Relaxed structures from a DFT study of interstitial As in SnO (P4/nmm)

They can include metastable forms and reference structures, such as a clean host or a free molecule. Learned potentials proposed many of the starting structures, and made any amorphous part.

A periodic cell (AsO24Sn24, charge -3), relaxed in r2SCAN+rVV10:
49
Lattice="7.5891 -3.7946 4.7668 3.7946 7.5891 -4.7668 -3.7946 7.5891 4.7668" pbc="T T T"
Sn 2.828 2.922 -1.279
Sn 2.876 10.475 -1.198
Sn 6.677 5.983 -1.078
Sn 2.911 6.528 -1.1
O 0.748 3.047 -0.25
O 0.788 14.209 -0.185
O 4.724 2.742 -0.079
O 2.91 8.443 -0.12
O 1.1 10.46 0.047
O 8.722 2.807 0.108
O 2.842 4.629 0.115
O 4.843 6.459 0.079
O 1.039 6.591 0.112
O 4.576 10.476 0.082
O 8.464 6.631 0.165
O 6.73 4.388 0.605
Sn 0.66 1.026 0.859
Sn 0.981 12.445 1.083
Sn 0.87 4.694 1.151
Sn 1.103 8.535 1.185
Sn 4.74 8.544 1.2
Sn 5.14 1.05 1.289
Sn 4.679 4.586 1.323
Sn 8.725 4.659 1.326
As 2.791 0.53 2.302
Sn 6.424 -0.8 3.506
Sn -0.927 6.787 3.54
Sn 6.543 10.405 3.452
Sn 6.697 2.915 3.609
Sn 2.833 6.59 3.58
Sn 6.744 6.562 3.641
Sn 2.763 2.926 3.677
Sn 2.93 10.491 3.672
O 6.499 -2.794 4.23
O -1.407 8.678 4.29
O 3.087 8.513 4.551
O 6.505 1.059 4.717
O 4.793 3.027 4.701
O -0.925 4.924 4.703
O 4.793 6.515 4.663
O 0.976 6.896 4.749
O 6.648 8.392 4.745
O 6.805 4.799 4.913
O 2.757 4.893 4.969
O 2.828 1.344 5.176
Sn 4.741 4.775 5.93
Sn 4.821 8.463 5.881
Sn 4.717 1.022 5.979
Sn 0.866 4.861 5.956

A periodic cell (AsO24Sn24, charge -1), relaxed in r2SCAN+rVV10:
49
Lattice="7.5891 -3.7946 4.7668 3.7946 7.5891 -4.7668 -3.7946 7.5891 4.7668" pbc="T T T"
Sn 2.845 2.908 -1.304
Sn 2.85 10.458 -1.245
Sn 2.913 6.658 -1.111
Sn 6.647 6.675 -0.319
O 0.912 2.952 -0.18
O 4.748 2.95 -0.135
O 0.925 10.413 -0.122
O 4.714 10.408 -0.067
O 8.563 2.921 0.021
O 2.843 4.74 -0.028
O 0.981 6.669 -0.022
O 2.844 8.569 -0.03
O 4.685 6.643 0.324
O 8.604 6.709 0.342
O 6.676 4.747 0.387
O 6.623 8.6 0.401
Sn 0.987 0.998 1.103
Sn 4.777 0.98 1.11
Sn 0.961 4.74 1.087
Sn 0.938 8.599 1.101
Sn 0.975 12.408 1.131
Sn 4.607 4.6 1.282
Sn 8.741 4.666 1.302
Sn 4.58 8.723 1.303
As 2.861 -0.875 2.062
Sn -0.937 6.702 3.547
Sn 2.865 6.671 3.482
Sn 6.604 10.48 3.518
Sn 6.575 -0.889 3.6
Sn 2.821 2.766 3.632
Sn 6.634 2.866 3.586
Sn 6.62 6.653 3.593
Sn 2.874 10.582 3.625
O 6.586 -2.799 4.632
O -0.932 4.745 4.627
O 2.881 4.725 4.567
O -2.908 6.682 4.613
O 1.048 6.706 4.608
O 6.551 8.546 4.639
O 2.925 8.622 4.578
O -0.94 8.657 4.618
O 4.706 6.641 4.728
O 6.637 1.024 4.782
O 4.737 2.834 4.767
O 6.604 4.755 4.774
Sn 4.724 8.564 5.826
Sn 0.957 4.828 5.884
Sn 4.667 4.771 5.851
Sn 4.879 1.113 6.108

A periodic cell (AsO24Sn24, charge +1), relaxed in r2SCAN+rVV10:
49
Lattice="7.5891 -3.7946 4.7668 3.7946 7.5891 -4.7668 -3.7946 7.5891 4.7668" pbc="T T T"
Sn 2.848 2.921 -1.301
Sn 2.892 10.418 -1.225
Sn 2.894 6.667 -1.102
Sn 6.622 6.665 -0.326
O 4.734 2.945 -0.154
O 0.947 10.416 -0.212
O 0.939 2.854 -0.005
O 2.809 4.748 -0.035
O 0.983 6.693 -0.005
O 2.881 8.59 0.007
O 8.558 2.96 0.05
O 4.707 10.493 0.098
O 4.669 6.64 0.312
O 8.591 6.68 0.306
O 6.647 4.742 0.366
O 6.607 8.595 0.361
Sn 1.055 0.928 0.983
Sn 0.924 12.355 1.015
Sn 4.796 1.011 1.054
Sn 0.978 4.781 1.14
Sn 0.931 8.616 1.088
Sn 4.59 4.604 1.276
Sn 8.682 4.66 1.369
Sn 4.579 8.688 1.358
As 2.844 -0.907 2.011
Sn -0.918 6.707 3.428
Sn 6.587 6.629 3.544
Sn 2.89 6.684 3.501
Sn 6.561 10.52 3.543
Sn 6.648 2.868 3.59
Sn 2.88 10.583 3.625
Sn 6.613 -0.923 3.694
Sn 2.806 2.808 3.71
O -0.926 4.75 4.535
O -2.897 6.676 4.519
O 1.021 6.724 4.555
O -0.917 8.619 4.555
O 2.937 8.621 4.597
O 6.534 8.577 4.567
O 2.802 4.757 4.72
O 4.718 6.628 4.748
O 6.685 -2.825 4.833
O 6.663 0.993 4.784
O 4.727 2.846 4.769
O 6.613 4.767 4.753
Sn 0.902 4.878 5.762
Sn 4.741 8.564 5.838
Sn 4.724 4.789 5.902
Sn 4.879 1.103 6.077

A periodic cell (AsO24Sn24, atomic moments summing to 0.7 μB), relaxed in r2SCAN+rVV10:
49
Lattice="7.5891 -3.7946 4.7668 3.7946 7.5891 -4.7668 -3.7946 7.5891 4.7668" pbc="T T T"
Sn 2.844 2.915 -1.298
Sn 2.876 10.442 -1.235
Sn 2.905 6.657 -1.105
Sn 6.636 6.67 -0.32
O 0.937 10.414 -0.174
O 0.917 2.903 -0.087
O 4.742 2.951 -0.144
O 8.561 2.937 0.032
O 2.825 4.741 -0.025
O 0.984 6.682 -0.013
O 2.864 8.579 -0.019
O 4.714 10.453 0.018
O 4.678 6.639 0.318
O 8.598 6.699 0.328
O 6.663 4.745 0.375
O 6.614 8.599 0.379
Sn 1.004 0.973 1.035
Sn 4.786 0.998 1.082
Sn 0.966 4.767 1.119
Sn 0.94 8.608 1.093
Sn 0.942 12.373 1.063
Sn 4.6 4.601 1.28
Sn 8.706 4.658 1.334
Sn 4.577 8.701 1.329
As 2.85 -0.9 2.037
Sn -0.925 6.708 3.493
Sn 2.876 6.679 3.494
Sn 6.584 10.5 3.53
Sn 6.587 -0.897 3.645
Sn 6.643 2.867 3.589
Sn 6.603 6.639 3.564
Sn 2.875 10.578 3.623
Sn 2.821 2.787 3.67
O 2.842 4.74 4.648
O -0.93 4.751 4.582
O -2.902 6.679 4.567
O 1.035 6.714 4.588
O -0.927 8.641 4.595
O 2.931 8.619 4.588
O 6.543 8.559 4.598
O 6.63 -2.807 4.728
O 4.715 6.632 4.736
O 6.648 1.013 4.786
O 4.737 2.842 4.771
O 6.614 4.762 4.763
Sn 0.94 4.843 5.816
Sn 4.733 8.563 5.83
Sn 4.7 4.78 5.877
Sn 4.879 1.11 6.093

A periodic cell (AsO50Sn50, charge +1), relaxed in r2SCAN+rVV10:
101
Lattice="0 -11.3837 4.7668 -7.5891 3.7946 9.5336 -11.3837 3.7946 -4.7668" pbc="T T T"
As -8.519 2.831 -2.794
Sn -12.34 -0.959 -1.181
Sn -8.542 -0.9 -1.083
Sn -12.285 2.841 -1.095
Sn -8.527 2.836 -0.377
O -4.706 -2.792 -0.112
O -2.853 -0.872 -0.112
O -10.417 -4.749 -0.046
O -12.321 -2.876 -0.018
O -8.548 -2.82 -0.027
O -10.455 -0.953 0.016
O -6.622 -0.95 0.05
O -12.329 0.934 0.007
O -14.206 2.84 -0.025
O -4.761 0.953 0.078
O -8.534 0.897 0.328
O -10.47 2.835 0.299
Sn -10.353 -6.698 0.945
Sn -6.624 -6.574 1.001
Sn -2.816 -2.81 1.025
Sn -10.427 -2.887 1.138
Sn -6.599 -2.907 1.067
Sn -2.792 0.938 1.123
Sn -14.264 4.738 1.126
Sn -14.236 0.93 1.156
Sn -10.571 0.819 1.317
Sn -6.522 0.817 1.366
Sn -16.12 2.795 3.481
Sn -0.947 -8.53 3.566
Sn -12.297 -4.795 3.598
Sn -4.718 -4.752 3.599
Sn -12.346 -0.958 3.582
Sn -8.554 -0.965 3.584
Sn -4.717 -0.984 3.591
Sn -12.35 2.878 3.601
Sn -8.533 2.876 3.616
Sn -4.792 -8.544 3.691
Sn -8.536 -4.797 3.663
O -16.142 4.697 4.503
O -18.055 6.634 4.504
O -0.9 -10.424 4.723
O -2.843 -8.563 4.72
O -14.22 -4.761 4.7
O -12.325 -2.878 4.703
O -8.553 -2.869 4.727
O -6.652 -0.961 4.716
O -10.451 -0.941 4.736
O -4.747 0.928 4.718
O -12.345 0.975 4.71
O -8.556 0.964 4.723
O -10.452 2.9 4.724
O -6.634 2.852 4.743
O -12.325 -6.641 4.82
O -4.734 -6.648 4.801
O -10.44 -4.769 4.799
O -6.622 -4.75 4.767
O -2.834 -4.768 4.79
O -4.728 -2.848 4.772
O -14.207 -0.944 4.761
O -16.084 0.972 4.761
O -14.237 2.892 4.753
O -12.387 4.779 4.767
O -6.602 -8.545 5.104
O -8.528 -6.604 5.07
Sn -14.317 4.822 5.713
Sn -18.062 4.71 5.753
Sn -2.805 -6.659 5.916
Sn -14.214 -2.864 5.862
Sn -10.45 -2.83 5.895
Sn -6.645 -2.825 5.891
Sn -6.646 0.938 5.862
Sn -14.213 0.972 5.905
Sn -10.452 0.974 5.871
Sn -10.543 -6.53 6.107
Sn -6.511 -6.507 6.092
Sn -16.133 -4.734 8.144
Sn -8.589 -0.974 8.239
Sn -16.135 -0.872 8.228
Sn -12.288 -0.907 8.227
Sn -8.568 2.868 8.21
Sn -4.741 -8.538 8.345
Sn -12.311 -4.722 8.261
Sn -8.534 -4.739 8.358
Sn -4.717 -4.706 8.375
Sn -12.369 2.925 8.355
O -14.214 -4.718 9.279
O -16.115 -2.78 9.265
O -12.282 -2.836 9.33
O -6.662 -1.016 9.281
O -14.209 -0.866 9.283
O -8.605 0.972 9.294
O -8.517 -6.626 9.534
O -4.732 -6.627 9.488
O -10.443 -4.77 9.474
O -6.631 -4.692 9.506
O -8.591 -2.841 9.472
O -10.451 -0.932 9.471
Sn -10.477 -2.834 10.596
Sn -6.663 -2.779 10.607
Sn -10.45 -6.603 10.669
Sn -6.62 -6.612 10.66

A periodic cell (AsO50Sn50, atomic moments summing to 0.6 μB), relaxed in r2SCAN+rVV10:
101
Lattice="0 -11.3837 4.7668 -7.5891 3.7946 9.5336 -11.3837 3.7946 -4.7668" pbc="T T T"
As -8.553 2.85 -2.751
Sn -12.316 -0.941 -1.162
Sn -8.523 -0.889 -1.091
Sn -12.265 2.827 -1.081
Sn -8.529 2.832 -0.348
O -10.436 -4.678 -0.198
O -8.515 -2.818 -0.052
O -4.734 -2.852 -0.014
O -12.337 -2.843 -0.021
O -10.436 -0.962 0.036
O -2.831 -0.95 -0.029
O -6.602 -0.944 0.023
O -4.721 0.941 0.025
O -14.197 2.82 -0.012
O -12.316 0.913 0.052
O -10.474 2.823 0.335
O -8.517 0.895 0.356
Sn -10.457 -6.601 1.039
Sn -6.682 -6.649 1.02
Sn -10.422 -2.91 1.096
Sn -6.633 -2.89 1.119
Sn -2.819 -2.842 1.107
Sn -2.775 0.955 1.091
Sn -14.245 4.731 1.143
Sn -14.24 0.92 1.162
Sn -6.481 0.806 1.342
Sn -10.552 0.798 1.359
Sn -0.985 -8.491 3.494
Sn -16.115 2.814 3.503
Sn -12.3 2.819 3.549
Sn -4.758 -4.76 3.622
Sn -12.335 -4.745 3.597
Sn -12.344 -0.973 3.619
Sn -8.536 -0.979 3.591
Sn -4.713 -0.987 3.61
Sn -8.54 2.844 3.634
Sn -4.797 -8.53 3.682
Sn -8.535 -4.808 3.68
O -0.995 -10.401 4.578
O -14.206 2.804 4.609
O -16.119 4.692 4.575
O -12.289 4.749 4.621
O -18.08 6.652 4.56
O -2.864 -8.508 4.722
O -2.845 -4.751 4.746
O -8.534 -2.876 4.738
O -10.423 -0.971 4.744
O -6.638 -0.966 4.74
O -12.312 0.929 4.749
O -8.53 0.936 4.742
O -4.733 0.922 4.746
O -12.327 -6.636 4.786
O -4.754 -6.623 4.822
O -14.237 -4.751 4.772
O -10.446 -4.753 4.786
O -6.634 -4.756 4.818
O -4.745 -2.861 4.78
O -12.34 -2.847 4.786
O -14.23 -0.934 4.775
O -16.129 0.966 4.754
O -10.425 2.834 4.762
O -6.637 2.846 4.754
O -6.587 -8.544 5.113
O -8.537 -6.611 5.115
Sn -14.212 4.726 5.838
Sn -18.004 4.768 5.77
Sn -2.813 -6.639 5.918
Sn -14.237 -2.842 5.927
Sn -10.434 -2.832 5.919
Sn -6.65 -2.827 5.925
Sn -10.433 0.935 5.91
Sn -6.639 0.932 5.894
Sn -14.216 0.996 5.88
Sn -10.564 -6.517 6.102
Sn -6.512 -6.516 6.128
Sn -16.129 -4.738 8.235
Sn -16.124 -0.9 8.237
Sn -8.575 2.85 8.25
Sn -12.319 -4.718 8.284
Sn -8.55 -0.96 8.321
Sn -12.322 -0.927 8.325
Sn -12.324 2.848 8.348
Sn -4.727 -8.535 8.379
Sn -8.536 -4.719 8.378
Sn -4.731 -4.718 8.39
O -16.141 -2.783 9.332
O -14.192 -4.737 9.351
O -6.643 -0.957 9.433
O -14.238 -0.926 9.436
O -8.553 0.947 9.435
O -8.548 -6.633 9.524
O -4.743 -6.631 9.524
O -10.443 -4.711 9.495
O -6.64 -4.721 9.532
O -12.334 -2.825 9.459
O -8.544 -2.832 9.52
O -10.435 -0.945 9.487
Sn -10.476 -6.619 10.635
Sn -10.463 -2.83 10.647
Sn -6.642 -6.624 10.67
Sn -6.64 -2.799 10.66

A periodic cell (AsO50Sn50, charge -1), relaxed in r2SCAN+rVV10:
101
Lattice="0 -11.3837 4.7668 -7.5891 3.7946 9.5336 -11.3837 3.7946 -4.7668" pbc="T T T"
As -8.547 2.867 -2.713
Sn -12.334 -0.947 -1.173
Sn -8.525 -0.876 -1.096
Sn -12.242 2.838 -1.083
Sn -8.523 2.837 -0.339
O -10.422 -4.666 -0.18
O -8.52 -2.8 -0.057
O -12.344 -2.851 0.004
O -4.697 -2.827 -0.008
O -10.448 -0.959 0.024
O -6.599 -0.945 0.02
O -2.812 -0.916 -0.031
O -12.311 0.925 0.034
O -4.729 0.943 0.03
O -14.18 2.836 -0.017
O -8.519 0.893 0.369
O -10.466 2.833 0.367
Sn -10.431 -6.599 1.087
Sn -6.649 -6.617 1.113
Sn -10.415 -2.904 1.095
Sn -6.615 -2.888 1.1
Sn -2.781 -2.829 1.095
Sn -2.771 0.968 1.093
Sn -14.228 0.939 1.174
Sn -14.24 4.736 1.154
Sn -10.561 0.793 1.352
Sn -6.479 0.802 1.35
Sn -0.97 -8.489 3.516
Sn -16.124 2.834 3.514
Sn -12.325 -4.747 3.6
Sn -4.731 -4.738 3.6
Sn -12.344 -0.965 3.63
Sn -8.534 -0.974 3.59
Sn -4.701 -0.981 3.614
Sn -12.315 2.845 3.562
Sn -8.527 2.862 3.642
Sn -4.816 -8.527 3.673
Sn -8.528 -4.816 3.669
O -0.984 -10.376 4.606
O -14.209 2.812 4.63
O -16.132 4.687 4.622
O -12.297 4.75 4.643
O -18.082 6.671 4.62
O -2.884 -8.507 4.714
O -8.535 -2.878 4.724
O -10.419 -0.963 4.75
O -6.643 -0.964 4.742
O -12.305 0.942 4.749
O -8.523 0.949 4.735
O -12.32 -6.625 4.8
O -4.756 -6.613 4.794
O -10.438 -4.755 4.789
O -14.24 -4.748 4.779
O -6.619 -4.739 4.798
O -2.843 -4.743 4.79
O -12.334 -2.847 4.787
O -4.732 -2.837 4.798
O -14.219 -0.927 4.794
O -4.734 0.922 4.753
O -16.114 0.975 4.76
O -10.416 2.851 4.754
O -6.627 2.856 4.773
O -6.584 -8.543 5.146
O -8.517 -6.598 5.126
Sn -2.826 -6.645 5.921
Sn -14.23 -2.839 5.934
Sn -10.427 -2.831 5.921
Sn -6.647 -2.824 5.921
Sn -6.638 0.935 5.9
Sn -14.212 1.015 5.891
Sn -10.427 0.952 5.908
Sn -14.229 4.748 5.883
Sn -18.027 4.758 5.863
Sn -10.554 -6.506 6.119
Sn -6.498 -6.494 6.119
Sn -16.108 -0.898 8.249
Sn -16.126 -4.724 8.307
Sn -12.337 -4.711 8.295
Sn -12.305 -0.909 8.309
Sn -8.555 -0.949 8.298
Sn -8.546 2.872 8.259
Sn -4.726 -8.529 8.387
Sn -8.545 -4.716 8.381
Sn -4.718 -4.701 8.398
Sn -12.307 2.86 8.351
O -14.18 -4.727 9.407
O -16.117 -2.755 9.38
O -12.299 -2.812 9.392
O -6.656 -0.992 9.379
O -14.214 -0.869 9.382
O -8.57 0.962 9.363
O -8.535 -6.624 9.534
O -4.734 -6.617 9.524
O -10.448 -4.727 9.497
O -6.635 -4.705 9.523
O -8.571 -2.838 9.512
O -10.425 -0.931 9.498
Sn -10.482 -6.612 10.644
Sn -10.48 -2.82 10.634
Sn -6.653 -2.779 10.639
Sn -6.635 -6.603 10.68

A periodic cell (AsO50Sn50, charge +1), relaxed in r2SCAN+rVV10:
101
Lattice="0 -11.3837 4.7668 -7.5891 3.7946 9.5336 -11.3837 3.7946 -4.7668" pbc="T T T"
As -8.549 2.849 -2.762
Sn -12.344 -0.946 -1.211
Sn -8.529 -0.898 -1.109
Sn -12.259 2.839 -1.115
Sn -8.531 2.837 -0.379
O -10.429 -4.697 -0.154
O -4.707 -2.809 -0.078
O -2.836 -0.91 -0.091
O -12.346 -2.861 -0.041
O -8.529 -2.817 -0.044
O -10.458 -0.961 -0.012
O -6.615 -0.954 0.015
O -12.322 0.927 -0.007
O -4.749 0.935 0.029
O -14.19 2.839 -0.045
O -8.535 0.887 0.318
O -10.472 2.837 0.323
Sn -10.419 -6.623 1.025
Sn -6.641 -6.605 1.06
Sn -10.434 -2.894 1.085
Sn -6.605 -2.895 1.078
Sn -2.814 -2.824 1.05
Sn -14.235 0.938 1.137
Sn -2.784 0.953 1.081
Sn -14.247 4.733 1.119
Sn -10.569 0.797 1.308
Sn -6.504 0.808 1.336
Sn -0.968 -8.511 3.511
Sn -16.112 2.815 3.5
Sn -12.317 -4.765 3.574
Sn -8.535 -4.804 3.648
Sn -4.735 -4.749 3.57
Sn -12.347 -0.964 3.588
Sn -8.551 -0.97 3.577
Sn -4.705 -0.978 3.576
Sn -12.336 2.86 3.573
Sn -8.529 2.862 3.616
Sn -4.815 -8.537 3.66
O -0.956 -10.397 4.629
O -16.134 4.684 4.57
O -18.078 6.654 4.574
O -2.878 -8.534 4.698
O -14.236 -4.754 4.726
O -12.329 -2.867 4.725
O -8.557 -2.869 4.717
O -6.651 -0.968 4.703
O -10.451 -0.946 4.737
O -8.549 0.949 4.725
O -4.74 0.92 4.72
O -12.325 0.963 4.708
O -14.219 2.849 4.689
O -10.433 2.868 4.722
O -12.339 4.755 4.699
O -12.324 -6.629 4.78
O -4.753 -6.628 4.773
O -10.444 -4.761 4.77
O -2.847 -4.752 4.761
O -6.619 -4.73 4.763
O -4.729 -2.835 4.759
O -14.205 -0.939 4.761
O -16.091 0.963 4.763
O -6.629 2.848 4.752
O -6.598 -8.546 5.109
O -8.519 -6.594 5.076
Sn -18.043 4.73 5.817
Sn -14.259 4.765 5.83
Sn -2.821 -6.65 5.889
Sn -14.223 -2.85 5.884
Sn -10.442 -2.834 5.893
Sn -6.643 -2.822 5.886
Sn -6.638 0.93 5.871
Sn -14.205 0.984 5.888
Sn -10.448 0.962 5.879
Sn -10.559 -6.514 6.091
Sn -6.511 -6.496 6.086
Sn -16.132 -4.737 8.241
Sn -16.118 -0.89 8.237
Sn -8.55 2.86 8.231
Sn -12.334 -4.728 8.28
Sn -8.577 -0.962 8.265
Sn -12.3 -0.921 8.265
Sn -12.346 2.885 8.331
Sn -4.735 -8.536 8.355
Sn -8.549 -4.728 8.357
Sn -4.72 -4.705 8.374
O -16.115 -2.762 9.328
O -6.657 -1.016 9.323
O -14.203 -0.873 9.341
O -8.585 0.951 9.341
O -14.197 -4.738 9.353
O -12.292 -2.833 9.361
O -8.525 -6.625 9.514
O -4.735 -6.618 9.494
O -10.449 -4.755 9.485
O -6.638 -4.695 9.494
O -8.59 -2.838 9.48
O -10.449 -0.936 9.479
Sn -10.465 -6.618 10.643
Sn -10.478 -2.833 10.61
Sn -6.661 -2.788 10.611
Sn -6.63 -6.611 10.656

A periodic cell (AsO50Sn50, atomic moments summing to 0.8 μB), relaxed in r2SCAN+rVV10:
101
Lattice="0 -11.3837 4.7668 -7.5891 3.7946 9.5336 -11.3837 3.7946 -4.7668" pbc="T T T"
As -8.553 2.854 -2.744
Sn -12.323 -0.942 -1.185
Sn -8.522 -0.888 -1.096
Sn -12.255 2.831 -1.094
Sn -8.529 2.833 -0.347
O -10.434 -4.678 -0.191
O -8.515 -2.816 -0.053
O -4.724 -2.853 -0.01
O -12.344 -2.842 -0.027
O -10.444 -0.964 0.02
O -2.827 -0.952 -0.021
O -6.601 -0.948 0.023
O -12.315 0.915 0.03
O -4.724 0.938 0.026
O -14.191 2.823 -0.022
O -10.474 2.825 0.344
O -8.524 0.889 0.352
Sn -10.45 -6.609 1.055
Sn -6.663 -6.636 1.057
Sn -10.427 -2.908 1.085
Sn -6.63 -2.892 1.114
Sn -2.811 -2.846 1.113
Sn -2.776 0.958 1.091
Sn -14.242 4.728 1.143
Sn -14.238 0.923 1.154
Sn -10.559 0.792 1.346
Sn -6.483 0.804 1.343
Sn -0.983 -8.498 3.505
Sn -16.118 2.82 3.511
Sn -4.752 -4.757 3.59
Sn -12.332 -4.747 3.596
Sn -12.346 -0.973 3.621
Sn -8.537 -0.979 3.589
Sn -4.708 -0.983 3.603
Sn -12.312 2.826 3.556
Sn -8.537 2.846 3.634
Sn -4.808 -8.533 3.673
Sn -8.536 -4.812 3.67
O -0.998 -10.402 4.585
O -14.21 2.802 4.623
O -16.124 4.687 4.595
O -12.29 4.748 4.627
O -18.085 6.65 4.588
O -2.875 -8.508 4.717
O -2.848 -4.747 4.744
O -8.536 -2.878 4.732
O -10.424 -0.971 4.743
O -6.639 -0.969 4.735
O -12.31 0.93 4.746
O -8.53 0.937 4.739
O -4.733 0.92 4.746
O -12.324 -6.635 4.784
O -4.758 -6.619 4.797
O -14.238 -4.753 4.772
O -10.446 -4.752 4.789
O -6.628 -4.748 4.797
O -4.741 -2.855 4.769
O -12.338 -2.848 4.784
O -14.228 -0.934 4.782
O -16.126 0.965 4.757
O -10.426 2.833 4.757
O -6.635 2.847 4.76
O -6.588 -8.546 5.124
O -8.529 -6.603 5.112
Sn -18.021 4.751 5.815
Sn -2.821 -6.638 5.906
Sn -14.235 -2.845 5.927
Sn -10.432 -2.832 5.919
Sn -6.644 -2.829 5.914
Sn -10.432 0.937 5.906
Sn -6.638 0.928 5.895
Sn -14.215 0.997 5.884
Sn -14.219 4.735 5.859
Sn -10.562 -6.515 6.106
Sn -6.508 -6.504 6.116
Sn -16.119 -0.907 8.248
Sn -16.131 -4.741 8.264
Sn -12.326 -4.719 8.292
Sn -8.552 -0.96 8.315
Sn -12.317 -0.925 8.32
Sn -8.567 2.848 8.26
Sn -4.728 -8.535 8.381
Sn -8.545 -4.721 8.377
Sn -4.728 -4.715 8.392
Sn -12.317 2.846 8.352
O -16.134 -2.78 9.349
O -14.186 -4.737 9.374
O -12.323 -2.822 9.441
O -6.648 -0.969 9.422
O -14.23 -0.917 9.425
O -8.558 0.941 9.421
O -8.549 -6.633 9.523
O -4.739 -6.628 9.521
O -10.445 -4.714 9.504
O -6.643 -4.72 9.522
O -8.555 -2.833 9.515
O -10.433 -0.944 9.491
Sn -10.48 -6.623 10.638
Sn -10.468 -2.827 10.649
Sn -6.643 -6.62 10.669
Sn -6.646 -2.801 10.651

A periodic cell (AsO24Sn24, charge +1), relaxed in HSE06:
49
Lattice="7.5891 -3.7946 4.7668 3.7946 7.5891 -4.7668 -3.7946 7.5891 4.7668" pbc="T T T"
Sn 2.849 2.926 -1.285
Sn 2.9 10.424 -1.213
Sn 2.894 6.66 -1.08
Sn 6.624 6.665 -0.345
O 4.736 2.958 -0.163
O 0.949 10.409 -0.23
O 0.938 2.843 0.014
O 2.806 4.746 -0.019
O 0.984 6.692 -0.004
O 2.887 8.589 0.001
O 8.557 2.96 0.051
O 10.483 4.764 0.09
O 4.706 10.504 0.123
O 6.646 4.756 0.349
O 4.683 6.63 0.306
O 8.58 6.681 0.299
O 6.601 8.583 0.348
Sn 1.059 0.92 0.964
Sn 4.803 1.023 1.045
Sn 0.921 12.345 0.997
Sn 0.972 4.779 1.14
Sn 0.934 8.619 1.062
Sn 4.598 4.604 1.266
Sn 4.579 8.681 1.344
Sn 8.669 4.658 1.353
As 2.844 -0.907 1.985
Sn -0.912 6.712 3.446
Sn 6.583 6.626 3.548
Sn 2.889 6.682 3.522
Sn 6.646 2.867 3.604
Sn 6.565 10.519 3.567
Sn 2.88 10.585 3.629
Sn 6.62 -0.927 3.715
Sn 2.797 2.815 3.724
O -0.925 4.754 4.539
O -2.892 6.672 4.524
O 1.022 6.73 4.568
O -0.914 8.626 4.559
O 2.943 8.626 4.588
O 6.53 8.571 4.561
O 2.788 4.754 4.745
O 6.612 4.767 4.749
O 4.719 6.62 4.749
O 6.664 0.993 4.785
O 4.722 2.848 4.766
Sn 0.89 4.888 5.752
Sn 4.742 8.562 5.819
Sn 4.726 4.786 5.894
Sn 4.877 1.105 6.054

A periodic cell (AsO24Sn24, net moment 1 μB), relaxed in HSE06:
49
Lattice="7.5891 -3.7946 4.7668 3.7946 7.5891 -4.7668 -3.7946 7.5891 4.7668" pbc="T T T"
Sn 2.847 2.913 -1.277
Sn 2.877 10.448 -1.226
Sn 2.908 6.657 -1.09
Sn 6.634 6.669 -0.339
O 0.937 10.41 -0.184
O 0.914 2.902 -0.086
O 4.745 2.96 -0.144
O 8.56 2.936 0.03
O 2.825 4.742 -0.017
O 0.986 6.679 -0.015
O 2.868 8.58 -0.022
O 4.715 10.454 0.02
O 4.688 6.635 0.315
O 8.585 6.701 0.324
O 6.665 4.755 0.368
O 6.614 8.586 0.373
Sn 0.997 0.976 1.028
Sn 4.785 0.999 1.08
Sn 0.965 4.761 1.111
Sn 0.937 8.609 1.065
Sn 0.945 12.374 1.059
Sn 4.606 4.604 1.27
Sn 8.704 4.658 1.315
Sn 4.581 8.701 1.313
As 2.855 -0.9 2.022
Sn -0.926 6.709 3.522
Sn 2.875 6.677 3.51
Sn 6.588 10.497 3.544
Sn 6.642 2.867 3.604
Sn 6.6 6.639 3.57
Sn 2.873 10.58 3.629
Sn 6.588 -0.898 3.661
Sn 2.818 2.785 3.681
O -0.926 4.751 4.595
O -2.903 6.68 4.579
O 1.037 6.716 4.602
O -0.931 8.644 4.61
O 2.936 8.623 4.582
O 6.54 8.555 4.593
O 6.626 -2.806 4.729
O 2.841 4.734 4.652
O 4.714 6.628 4.734
O 6.648 1.014 4.788
O 4.733 2.843 4.771
O 6.609 4.763 4.757
Sn 0.942 4.84 5.811
Sn 4.736 8.561 5.811
Sn 4.7 4.781 5.867
Sn 4.878 1.111 6.077

A periodic cell (AsO24Sn24, charge -1), relaxed in HSE06:
49
Lattice="7.5891 -3.7946 4.7668 3.7946 7.5891 -4.7668 -3.7946 7.5891 4.7668" pbc="T T T"
Sn 2.843 2.907 -1.278
Sn 2.852 10.462 -1.227
Sn 2.912 6.658 -1.093
Sn 6.648 6.677 -0.33
O 0.904 2.962 -0.18
O 4.753 2.966 -0.137
O 0.924 10.4 -0.13
O 4.716 10.395 -0.07
O 8.56 2.923 0.016
O 2.841 4.744 -0.019
O 0.979 6.667 -0.032
O 2.843 8.563 -0.028
O 4.696 6.641 0.315
O 8.597 6.716 0.343
O 6.682 4.76 0.378
O 6.624 8.591 0.399
Sn 0.989 0.987 1.107
Sn 4.774 0.975 1.115
Sn 0.955 4.742 1.073
Sn 0.932 8.597 1.076
Sn 0.981 12.414 1.129
Sn 4.617 4.606 1.265
Sn 8.735 4.668 1.279
Sn 4.586 8.72 1.286
As 2.863 -0.876 2.078
Sn 2.866 6.67 3.497
Sn 6.606 10.48 3.53
Sn 6.577 -0.891 3.614
Sn 2.818 2.77 3.644
Sn 6.633 2.864 3.592
Sn -0.932 6.705 3.576
Sn 6.618 6.655 3.601
Sn 2.872 10.574 3.636
O 6.57 -2.795 4.624
O -0.929 4.743 4.644
O 2.892 4.718 4.557
O -2.91 6.685 4.624
O 1.056 6.707 4.629
O 6.54 8.545 4.629
O 2.935 8.623 4.568
O -0.94 8.664 4.644
O 4.705 6.635 4.728
O 6.633 1.027 4.78
O 4.737 2.829 4.761
O 6.601 4.749 4.764
Sn 4.667 4.767 5.826
Sn 4.726 8.564 5.802
Sn 0.953 4.835 5.888
Sn 4.877 1.113 6.087
